Relaxed structures: Ga2AlB2As5

The Al and Ga atoms of Ga2AlB2As5 were arranged in different patterns on the sites that they share. All patterns used one cell of 20 atoms with 6 of these sites, and the atoms and the lattice relaxed.

Ga2AlB2As5 (R3m), R3m order with 40% unlike pairs, relaxed in HSE06 (VASP):
{"group": "R3m", "cell": {"a": 3.756, "c": 46.676}, "sites": [["Al", "3a", 0, 0, 0.6], ["As", "3a", 0, 0, 0.1415], ["As", "3a", 0, 0, 0.3591], ["As", "3a", 0, 0, 0.5477], ["As", "3a", 0, 0, 0.7504], ["As", "3a", 0, 0, 0.9537], ["B", "3a", 0, 0, 0.4034], ["B", "3a", 0, 0, 0.7946], ["Ga", "3a", 0, 0, 0.0056], ["Ga", "3a", 0, 0, 0.194]]}

Ga2AlB2As5 (R3m), R3m order with 40% unlike pairs, relaxed in PBEsol (VASP):
{"group": "R3m", "cell": {"a": 3.755, "c": 46.639}, "sites": [["Al", "3a", 0, 0, 0.4001], ["As", "3a", 0, 0, 0.0462], ["As", "3a", 0, 0, 0.2496], ["As", "3a", 0, 0, 0.4524], ["As", "3a", 0, 0, 0.6409], ["As", "3a", 0, 0, 0.8586], ["B", "3a", 0, 0, 0.2053], ["B", "3a", 0, 0, 0.5965], ["Ga", "3a", 0, 0, 0.8062], ["Ga", "3a", 0, 0, 0.9943]]}

Ga2AlB2As5 (R3m), R3m order with 40% unlike pairs, relaxed in r2SCAN (VASP):
{"group": "R3m", "cell": {"a": 3.767, "c": 46.618}, "sites": [["Al", "3a", 0, 0, 0.3999], ["As", "3a", 0, 0, 0.0465], ["As", "3a", 0, 0, 0.2496], ["As", "3a", 0, 0, 0.4522], ["As", "3a", 0, 0, 0.6412], ["As", "3a", 0, 0, 0.8582], ["B", "3a", 0, 0, 0.2053], ["B", "3a", 0, 0, 0.5968], ["Ga", "3a", 0, 0, 0.8058], ["Ga", "3a", 0, 0, 0.9945]]}

Ga2AlB2As5 (R3m), R3m order with 30% unlike pairs, relaxed in HSE06 (VASP):
{"group": "R3m", "cell": {"a": 3.758, "c": 93.368}, "sites": [["Al", "3a", 0, 0, 0.0972], ["Al", "3a", 0, 0, 0.3], ["As", "3a", 0, 0, 0.0708], ["As", "3a", 0, 0, 0.1795], ["As", "3a", 0, 0, 0.2738], ["As", "3a", 0, 0, 0.3752], ["As", "3a", 0, 0, 0.4768], ["As", "3a", 0, 0, 0.5708], ["As", "3a", 0, 0, 0.6795], ["As", "3a", 0, 0, 0.774], ["As", "3a", 0, 0, 0.8752], ["As", "3a", 0, 0, 0.9768], ["B", "3a", 0, 0, 0.2017], ["B", "3a", 0, 0, 0.3973], ["B", "3a", 0, 0, 0.7017], ["B", "3a", 0, 0, 0.8973], ["Ga", "3a", 0, 0, 0.0028], ["Ga", "3a", 0, 0, 0.5028], ["Ga", "3a", 0, 0, 0.597], ["Ga", "3a", 0, 0, 0.8001]]}

Ga2AlB2As5 (R3m), R3m order with 30% unlike pairs, relaxed in PBEsol (VASP):
{"group": "R3m", "cell": {"a": 3.756, "c": 93.279}, "sites": [["Al", "3a", 0, 0, 0.7001], ["Al", "3a", 0, 0, 0.9028], ["As", "3a", 0, 0, 0.0231], ["As", "3a", 0, 0, 0.1248], ["As", "3a", 0, 0, 0.2259], ["As", "3a", 0, 0, 0.3205], ["As", "3a", 0, 0, 0.4293], ["As", "3a", 0, 0, 0.5231], ["As", "3a", 0, 0, 0.6249], ["As", "3a", 0, 0, 0.7263], ["As", "3a", 0, 0, 0.8205], ["As", "3a", 0, 0, 0.9293], ["B", "3a", 0, 0, 0.1027], ["B", "3a", 0, 0, 0.2983], ["B", "3a", 0, 0, 0.6027], ["B", "3a", 0, 0, 0.7983], ["Ga", "3a", 0, 0, 0.1999], ["Ga", "3a", 0, 0, 0.4031], ["Ga", "3a", 0, 0, 0.4972], ["Ga", "3a", 0, 0, 0.9972]]}

Ga2AlB2As5 (R3m), R3m order with 30% unlike pairs, relaxed in r2SCAN (VASP):
{"group": "R3m", "cell": {"a": 3.768, "c": 93.239}, "sites": [["Al", "3a", 0, 0, 0.0973], ["Al", "3a", 0, 0, 0.3], ["As", "3a", 0, 0, 0.0709], ["As", "3a", 0, 0, 0.1794], ["As", "3a", 0, 0, 0.2738], ["As", "3a", 0, 0, 0.3752], ["As", "3a", 0, 0, 0.4767], ["As", "3a", 0, 0, 0.5709], ["As", "3a", 0, 0, 0.6794], ["As", "3a", 0, 0, 0.7741], ["As", "3a", 0, 0, 0.8752], ["As", "3a", 0, 0, 0.9767], ["B", "3a", 0, 0, 0.2016], ["B", "3a", 0, 0, 0.3973], ["B", "3a", 0, 0, 0.7016], ["B", "3a", 0, 0, 0.8973], ["Ga", "3a", 0, 0, 0.0027], ["Ga", "3a", 0, 0, 0.5027], ["Ga", "3a", 0, 0, 0.5971], ["Ga", "3a", 0, 0, 0.8001]]}

Ga2AlB2As5 (R3m), R3m order with 20% unlike pairs, relaxed in HSE06 (VASP):
{"group": "R3m", "cell": {"a": 3.753, "c": 46.748}, "sites": [["Al", "3a", 0, 0, 0.0054], ["As", "3a", 0, 0, 0.1417], ["As", "3a", 0, 0, 0.3592], ["As", "3a", 0, 0, 0.5476], ["As", "3a", 0, 0, 0.7506], ["As", "3a", 0, 0, 0.9533], ["B", "3a", 0, 0, 0.4037], ["B", "3a", 0, 0, 0.7948], ["Ga", "3a", 0, 0, 0.194], ["Ga", "3a", 0, 0, 0.5996]]}

Ga2AlB2As5 (R3m), R3m order with 20% unlike pairs, relaxed in PBEsol (VASP):
{"group": "R3m", "cell": {"a": 3.753, "c": 46.731}, "sites": [["Al", "3a", 0, 0, 0.0053], ["As", "3a", 0, 0, 0.1417], ["As", "3a", 0, 0, 0.3594], ["As", "3a", 0, 0, 0.5475], ["As", "3a", 0, 0, 0.7508], ["As", "3a", 0, 0, 0.9531], ["B", "3a", 0, 0, 0.4039], ["B", "3a", 0, 0, 0.795], ["Ga", "3a", 0, 0, 0.1939], ["Ga", "3a", 0, 0, 0.5994]]}

Ga2AlB2As5 (R3m), R3m order with 20% unlike pairs, relaxed in r2SCAN (VASP):
{"group": "R3m", "cell": {"a": 3.765, "c": 46.707}, "sites": [["Al", "3a", 0, 0, 0.9947], ["As", "3a", 0, 0, 0.0468], ["As", "3a", 0, 0, 0.2493], ["As", "3a", 0, 0, 0.4524], ["As", "3a", 0, 0, 0.641], ["As", "3a", 0, 0, 0.8581], ["B", "3a", 0, 0, 0.2051], ["B", "3a", 0, 0, 0.5965], ["Ga", "3a", 0, 0, 0.4004], ["Ga", "3a", 0, 0, 0.8057]]}

Ga2AlB2As5 (R3m), R3m order with 10% unlike pairs, relaxed in HSE06 (VASP):
{"group": "R3m", "cell": {"a": 3.756, "c": 93.345}, "sites": [["Al", "3a", 0, 0, 0.3001], ["Al", "3a", 0, 0, 0.5971], ["As", "3a", 0, 0, 0.0708], ["As", "3a", 0, 0, 0.1794], ["As", "3a", 0, 0, 0.274], ["As", "3a", 0, 0, 0.3753], ["As", "3a", 0, 0, 0.4767], ["As", "3a", 0, 0, 0.5707], ["As", "3a", 0, 0, 0.6796], ["As", "3a", 0, 0, 0.7739], ["As", "3a", 0, 0, 0.8751], ["As", "3a", 0, 0, 0.9769], ["B", "3a", 0, 0, 0.2016], ["B", "3a", 0, 0, 0.3974], ["B", "3a", 0, 0, 0.7018], ["B", "3a", 0, 0, 0.8972], ["Ga", "3a", 0, 0, 0.0029], ["Ga", "3a", 0, 0, 0.0971], ["Ga", "3a", 0, 0, 0.5027], ["Ga", "3a", 0, 0, 0.7999]]}

Ga2AlB2As5 (R3m), R3m order with 10% unlike pairs, relaxed in PBEsol (VASP):
{"group": "R3m", "cell": {"a": 3.756, "c": 93.273}, "sites": [["Al", "3a", 0, 0, 0.3002], ["Al", "3a", 0, 0, 0.597], ["As", "3a", 0, 0, 0.0709], ["As", "3a", 0, 0, 0.1793], ["As", "3a", 0, 0, 0.274], ["As", "3a", 0, 0, 0.3754], ["As", "3a", 0, 0, 0.4766], ["As", "3a", 0, 0, 0.5705], ["As", "3a", 0, 0, 0.6797], ["As", "3a", 0, 0, 0.7738], ["As", "3a", 0, 0, 0.875], ["As", "3a", 0, 0, 0.9771], ["B", "3a", 0, 0, 0.2015], ["B", "3a", 0, 0, 0.3975], ["B", "3a", 0, 0, 0.7019], ["B", "3a", 0, 0, 0.8971], ["Ga", "3a", 0, 0, 0.003], ["Ga", "3a", 0, 0, 0.097], ["Ga", "3a", 0, 0, 0.5026], ["Ga", "3a", 0, 0, 0.7998]]}

Ga2AlB2As5 (R3m), R3m order with 10% unlike pairs, relaxed in r2SCAN (VASP):
{"group": "R3m", "cell": {"a": 3.768, "c": 93.239}, "sites": [["Al", "3a", 0, 0, 0.4028], ["Al", "3a", 0, 0, 0.6998], ["As", "3a", 0, 0, 0.0231], ["As", "3a", 0, 0, 0.1249], ["As", "3a", 0, 0, 0.2261], ["As", "3a", 0, 0, 0.3205], ["As", "3a", 0, 0, 0.4292], ["As", "3a", 0, 0, 0.5234], ["As", "3a", 0, 0, 0.6247], ["As", "3a", 0, 0, 0.726], ["As", "3a", 0, 0, 0.8208], ["As", "3a", 0, 0, 0.929], ["B", "3a", 0, 0, 0.1028], ["B", "3a", 0, 0, 0.2983], ["B", "3a", 0, 0, 0.6025], ["B", "3a", 0, 0, 0.7985], ["Ga", "3a", 0, 0, 0.2001], ["Ga", "3a", 0, 0, 0.4974], ["Ga", "3a", 0, 0, 0.9028], ["Ga", "3a", 0, 0, 0.9971]]}
